Relaxed structures: Zr3SeTe5

Biaxial strain was applied to Zr3SeTe5 in the (0001) plane. Positive strain is tensile. The atoms and the rest of the lattice relaxed, so that the only stress is the imposed one.

Zr3SeTe5 (P3m1), relaxed in r2SCAN+D3(BJ):
{"group": "P3m1", "cell": {"a": 3.949, "c": 19.966}, "sites": [["Se", "1a", 0, 0, 0.9179], ["Te", "1a", 0, 0, 0.2428], ["Te", "1a", 0, 0, 0.5819], ["Te", "1c", "2/3", "1/3", 0.0815], ["Te", "1c", "2/3", "1/3", 0.4217], ["Te", "1c", "2/3", "1/3", 0.7607], ["Zr", "1b", "1/3", "2/3", 0.3322], ["Zr", "1b", "1/3", "2/3", 0.6712], ["Zr", "1b", "1/3", "2/3", 0.9901]]}

Zr3SeTe5 (P3m1), relaxed in HSE06+D3(BJ):
{"group": "P3m1", "cell": {"a": 3.848, "c": 19.044}, "sites": [["Se", "1a", 0, 0, 0.9138], ["Te", "1a", 0, 0, 0.2374], ["Te", "1a", 0, 0, 0.576], ["Te", "1c", "2/3", "1/3", 0.0876], ["Te", "1c", "2/3", "1/3", 0.4264], ["Te", "1c", "2/3", "1/3", 0.765], ["Zr", "1b", "1/3", "2/3", 0.3319], ["Zr", "1b", "1/3", "2/3", 0.6705], ["Zr", "1b", "1/3", "2/3", 0.9914]]}

Zr3SeTe5 (P3m1), -1.6% biaxial strain in the (0001) plane, relaxed in r2SCAN+D3(BJ):
{"group": "P3m1", "cell": {"a": 3.886, "c": 20.125}, "sites": [["Se", "1a", 0, 0, 0.9169], ["Te", "1a", 0, 0, 0.2424], ["Te", "1a", 0, 0, 0.5811], ["Te", "1c", "2/3", "1/3", 0.0821], ["Te", "1c", "2/3", "1/3", 0.4226], ["Te", "1c", "2/3", "1/3", 0.7613], ["Zr", "1b", "1/3", "2/3", 0.3325], ["Zr", "1b", "1/3", "2/3", 0.6711], ["Zr", "1b", "1/3", "2/3", 0.9901]]}

Zr3SeTe5 (P3m1), -1.6% biaxial strain in the (0001) plane, relaxed in rVV10:
{"group": "P3m1", "cell": {"a": 3.92, "c": 20.212}, "sites": [["Se", "1a", 0, 0, 0.9153], ["Te", "1a", 0, 0, 0.2409], ["Te", "1a", 0, 0, 0.5799], ["Te", "1c", "2/3", "1/3", 0.0834], ["Te", "1c", "2/3", "1/3", 0.424], ["Te", "1c", "2/3", "1/3", 0.763], ["Zr", "1b", "1/3", "2/3", 0.3324], ["Zr", "1b", "1/3", "2/3", 0.6714], ["Zr", "1b", "1/3", "2/3", 0.9898]]}

Zr3SeTe5 (P3m1), -1.6% biaxial strain in the (0001) plane, relaxed in HSE06+D3(BJ):
{"group": "P3m1", "cell": {"a": 3.786, "c": 19.17}, "sites": [["Se", "1a", 0, 0, 0.9126], ["Te", "1a", 0, 0, 0.2368], ["Te", "1a", 0, 0, 0.5749], ["Te", "1c", "2/3", "1/3", 0.0883], ["Te", "1c", "2/3", "1/3", 0.4276], ["Te", "1c", "2/3", "1/3", 0.7658], ["Zr", "1b", "1/3", "2/3", 0.3321], ["Zr", "1b", "1/3", "2/3", 0.6704], ["Zr", "1b", "1/3", "2/3", 0.9915]]}

Zr3SeTe5 (P3m1), -0.8% biaxial strain in the (0001) plane, relaxed in r2SCAN+D3(BJ):
{"group": "P3m1", "cell": {"a": 3.918, "c": 20.042}, "sites": [["Se", "1a", 0, 0, 0.9174], ["Te", "1a", 0, 0, 0.2426], ["Te", "1a", 0, 0, 0.5815], ["Te", "1c", "2/3", "1/3", 0.0818], ["Te", "1c", "2/3", "1/3", 0.4221], ["Te", "1c", "2/3", "1/3", 0.761], ["Zr", "1b", "1/3", "2/3", 0.3323], ["Zr", "1b", "1/3", "2/3", 0.6712], ["Zr", "1b", "1/3", "2/3", 0.9901]]}

Zr3SeTe5 (P3m1), -0.8% biaxial strain in the (0001) plane, relaxed in rVV10:
{"group": "P3m1", "cell": {"a": 3.952, "c": 20.073}, "sites": [["Se", "1a", 0, 0, 0.9158], ["Te", "1a", 0, 0, 0.2409], ["Te", "1a", 0, 0, 0.5801], ["Te", "1c", "2/3", "1/3", 0.0833], ["Te", "1c", "2/3", "1/3", 0.4236], ["Te", "1c", "2/3", "1/3", 0.7627], ["Zr", "1b", "1/3", "2/3", 0.3322], ["Zr", "1b", "1/3", "2/3", 0.6714], ["Zr", "1b", "1/3", "2/3", 0.99]]}

Zr3SeTe5 (P3m1), -0.8% biaxial strain in the (0001) plane, relaxed in HSE06+D3(BJ):
{"group": "P3m1", "cell": {"a": 3.817, "c": 19.104}, "sites": [["Se", "1a", 0, 0, 0.9132], ["Te", "1a", 0, 0, 0.2373], ["Te", "1a", 0, 0, 0.5753], ["Te", "1c", "2/3", "1/3", 0.088], ["Te", "1c", "2/3", "1/3", 0.4271], ["Te", "1c", "2/3", "1/3", 0.7652], ["Zr", "1b", "1/3", "2/3", 0.3322], ["Zr", "1b", "1/3", "2/3", 0.6703], ["Zr", "1b", "1/3", "2/3", 0.9915]]}

Zr3SeTe5 (P3m1), +0.8% biaxial strain in the (0001) plane, relaxed in r2SCAN+D3(BJ):
{"group": "P3m1", "cell": {"a": 3.981, "c": 19.893}, "sites": [["Se", "1a", 0, 0, 0.9185], ["Te", "1a", 0, 0, 0.2431], ["Te", "1a", 0, 0, 0.5822], ["Te", "1c", "2/3", "1/3", 0.0812], ["Te", "1c", "2/3", "1/3", 0.4213], ["Te", "1c", "2/3", "1/3", 0.7603], ["Zr", "1b", "1/3", "2/3", 0.3321], ["Zr", "1b", "1/3", "2/3", 0.6712], ["Zr", "1b", "1/3", "2/3", 0.99]]}

Zr3SeTe5 (P3m1), +0.8% biaxial strain in the (0001) plane, relaxed in rVV10:
{"group": "P3m1", "cell": {"a": 4.015, "c": 19.846}, "sites": [["Se", "1a", 0, 0, 0.9167], ["Te", "1a", 0, 0, 0.2412], ["Te", "1a", 0, 0, 0.5806], ["Te", "1c", "2/3", "1/3", 0.0831], ["Te", "1c", "2/3", "1/3", 0.4228], ["Te", "1c", "2/3", "1/3", 0.7622], ["Zr", "1b", "1/3", "2/3", 0.332], ["Zr", "1b", "1/3", "2/3", 0.6714], ["Zr", "1b", "1/3", "2/3", 0.99]]}

Zr3SeTe5 (P3m1), +0.8% biaxial strain in the (0001) plane, relaxed in HSE06+D3(BJ):
{"group": "P3m1", "cell": {"a": 3.879, "c": 18.987}, "sites": [["Se", "1a", 0, 0, 0.9142], ["Te", "1a", 0, 0, 0.2379], ["Te", "1a", 0, 0, 0.5764], ["Te", "1c", "2/3", "1/3", 0.0871], ["Te", "1c", "2/3", "1/3", 0.4261], ["Te", "1c", "2/3", "1/3", 0.7646], ["Zr", "1b", "1/3", "2/3", 0.332], ["Zr", "1b", "1/3", "2/3", 0.6705], ["Zr", "1b", "1/3", "2/3", 0.9912]]}

Zr3SeTe5 (P3m1), +1.6% biaxial strain in the (0001) plane, relaxed in r2SCAN+D3(BJ):
{"group": "P3m1", "cell": {"a": 4.013, "c": 19.807}, "sites": [["Se", "1a", 0, 0, 0.919], ["Te", "1a", 0, 0, 0.2435], ["Te", "1a", 0, 0, 0.5825], ["Te", "1c", "2/3", "1/3", 0.0809], ["Te", "1c", "2/3", "1/3", 0.4209], ["Te", "1c", "2/3", "1/3", 0.76], ["Zr", "1b", "1/3", "2/3", 0.3321], ["Zr", "1b", "1/3", "2/3", 0.6712], ["Zr", "1b", "1/3", "2/3", 0.9899]]}

Zr3SeTe5 (P3m1), +1.6% biaxial strain in the (0001) plane, relaxed in rVV10:
{"group": "P3m1", "cell": {"a": 4.047, "c": 19.759}, "sites": [["Se", "1a", 0, 0, 0.9172], ["Te", "1a", 0, 0, 0.2414], ["Te", "1a", 0, 0, 0.5809], ["Te", "1c", "2/3", "1/3", 0.0828], ["Te", "1c", "2/3", "1/3", 0.4225], ["Te", "1c", "2/3", "1/3", 0.7619], ["Zr", "1b", "1/3", "2/3", 0.3319], ["Zr", "1b", "1/3", "2/3", 0.6714], ["Zr", "1b", "1/3", "2/3", 0.9899]]}

Zr3SeTe5 (P3m1), +1.6% biaxial strain in the (0001) plane, relaxed in HSE06+D3(BJ):
{"group": "P3m1", "cell": {"a": 3.91, "c": 18.922}, "sites": [["Se", "1a", 0, 0, 0.9146], ["Te", "1a", 0, 0, 0.2383], ["Te", "1a", 0, 0, 0.5769], ["Te", "1c", "2/3", "1/3", 0.0866], ["Te", "1c", "2/3", "1/3", 0.4257], ["Te", "1c", "2/3", "1/3", 0.7643], ["Zr", "1b", "1/3", "2/3", 0.332], ["Zr", "1b", "1/3", "2/3", 0.6706], ["Zr", "1b", "1/3", "2/3", 0.991]]}

Zr3SeTe5 (P3m1), +1.6% biaxial strain in the (0001) plane, other dimensions held, relaxed in r2SCAN+D3(BJ):
{"group": "P3m1", "cell": {"a": 4.013, "c": 19.965}, "sites": [["Se", "1a", 0, 0, 0.9195], ["Te", "1a", 0, 0, 0.2441], ["Te", "1a", 0, 0, 0.5831], ["Te", "1c", "2/3", "1/3", 0.0803], ["Te", "1c", "2/3", "1/3", 0.4204], ["Te", "1c", "2/3", "1/3", 0.7594], ["Zr", "1b", "1/3", "2/3", 0.3322], ["Zr", "1b", "1/3", "2/3", 0.6712], ["Zr", "1b", "1/3", "2/3", 0.9899]]}

Zr3SeTe5 (P3m1), +1.6% biaxial strain in the (0001) plane, other dimensions held, relaxed in rVV10:
{"group": "P3m1", "cell": {"a": 4.047, "c": 19.954}, "sites": [["Se", "1a", 0, 0, 0.9179], ["Te", "1a", 0, 0, 0.2422], ["Te", "1a", 0, 0, 0.5816], ["Te", "1c", "2/3", "1/3", 0.0821], ["Te", "1c", "2/3", "1/3", 0.4218], ["Te", "1c", "2/3", "1/3", 0.7612], ["Zr", "1b", "1/3", "2/3", 0.332], ["Zr", "1b", "1/3", "2/3", 0.6714], ["Zr", "1b", "1/3", "2/3", 0.9899]]}

Zr3SeTe5 (P3m1), +1.6% biaxial strain in the (0001) plane, other dimensions held, relaxed in HSE06+D3(BJ):
{"group": "P3m1", "cell": {"a": 3.91, "c": 19.036}, "sites": [["Se", "1a", 0, 0, 0.9151], ["Te", "1a", 0, 0, 0.2386], ["Te", "1a", 0, 0, 0.5773], ["Te", "1c", "2/3", "1/3", 0.0863], ["Te", "1c", "2/3", "1/3", 0.4252], ["Te", "1c", "2/3", "1/3", 0.7639], ["Zr", "1b", "1/3", "2/3", 0.3319], ["Zr", "1b", "1/3", "2/3", 0.6706], ["Zr", "1b", "1/3", "2/3", 0.9911]]}
